Relaxed structures: Ca4ZnAl

In Ca4ZnAl, every Ca atom was replaced by Sr, Y or Ba. Each began in the structure of Ca4ZnAl, and the atoms and the lattice relaxed within its symmetry.

Ca4ZnAl (P4/mmm), relaxed in r2SCAN (our DFT code):
{"group": "P4/mmm", "cell": {"a": 3.717, "c": 13.38}, "sites": [["Al", "1d", 0.5, 0.5, 0.5], ["Ca", "2g", 0, 0, 0.3609], ["Ca", "2h", 0.5, 0.5, 0.1316], ["Zn", "1a", 0, 0, 0]]}

Ca4ZnAl (P4/mmm), relaxed in PBEsol (our DFT code):
{"group": "P4/mmm", "cell": {"a": 3.673, "c": 13.103}, "sites": [["Al", "1d", 0.5, 0.5, 0.5], ["Ca", "2g", 0, 0, 0.3597], ["Ca", "2h", 0.5, 0.5, 0.1328], ["Zn", "1a", 0, 0, 0]]}

Ca4ZnAl (P4/mmm), relaxed in LDA (VASP):
{"group": "P4/mmm", "cell": {"a": 3.614, "c": 12.838}, "sites": [["Al", "1d", 0.5, 0.5, 0.5], ["Ca", "2g", 0, 0, 0.3583], ["Ca", "2h", 0.5, 0.5, 0.1319], ["Zn", "1a", 0, 0, 0]]}

Ca4ZnAl (P4/mmm), relaxed in SCAN+rVV10 (VASP):
{"group": "P4/mmm", "cell": {"a": 3.703, "c": 13.286}, "sites": [["Al", "1d", 0.5, 0.5, 0.5], ["Ca", "2g", 0, 0, 0.3607], ["Ca", "2h", 0.5, 0.5, 0.1324], ["Zn", "1a", 0, 0, 0]]}

Sr4ZnAl (P4/mmm), relaxed in PBEsol (our DFT code):
{"group": "P4/mmm", "cell": {"a": 3.916, "c": 14.042}, "sites": [["Al", "1d", 0.5, 0.5, 0.5], ["Sr", "2g", 0, 0, 0.365], ["Sr", "2h", 0.5, 0.5, 0.1299], ["Zn", "1a", 0, 0, 0]]}

Sr4ZnAl (P4/mmm), relaxed in SCAN+rVV10 (VASP):
{"group": "P4/mmm", "cell": {"a": 3.958, "c": 14.302}, "sites": [["Al", "1d", 0.5, 0.5, 0.5], ["Sr", "2g", 0, 0, 0.3655], ["Sr", "2h", 0.5, 0.5, 0.1284], ["Zn", "1a", 0, 0, 0]]}

Ba4ZnAl (P4/mmm), relaxed in LDA (VASP):
{"group": "P4/mmm", "cell": {"a": 4.034, "c": 14.359}, "sites": [["Al", "1d", 0.5, 0.5, 0.5], ["Ba", "2g", 0, 0, 0.3695], ["Ba", "2h", 0.5, 0.5, 0.1266], ["Zn", "1a", 0, 0, 0]]}

Sr4ZnAl (P4/mmm), held on the lattice of Ca4ZnAl, relaxed in r2SCAN (our DFT code):
{"group": "P4/mmm", "cell": {"a": 3.717, "c": 13.376}, "sites": [["Al", "1d", 0.5, 0.5, 0.5], ["Sr", "2g", 0, 0, 0.3594], ["Sr", "2h", 0.5, 0.5, 0.1315], ["Zn", "1a", 0, 0, 0]]}

Sr4ZnAl (P4/mmm), held on the lattice of Ca4ZnAl, relaxed in PBEsol (our DFT code):
{"group": "P4/mmm", "cell": {"a": 3.673, "c": 13.103}, "sites": [["Al", "1d", 0.5, 0.5, 0.5], ["Sr", "2g", 0, 0, 0.3581], ["Sr", "2h", 0.5, 0.5, 0.133], ["Zn", "1a", 0, 0, 0]]}

Sr4ZnAl (P4/mmm), held on the lattice of Ca4ZnAl, relaxed in SCAN+rVV10 (VASP):
{"group": "P4/mmm", "cell": {"a": 3.704, "c": 13.287}, "sites": [["Al", "1d", 0.5, 0.5, 0.5], ["Sr", "2g", 0, 0, 0.3589], ["Sr", "2h", 0.5, 0.5, 0.1317], ["Zn", "1a", 0, 0, 0]]}
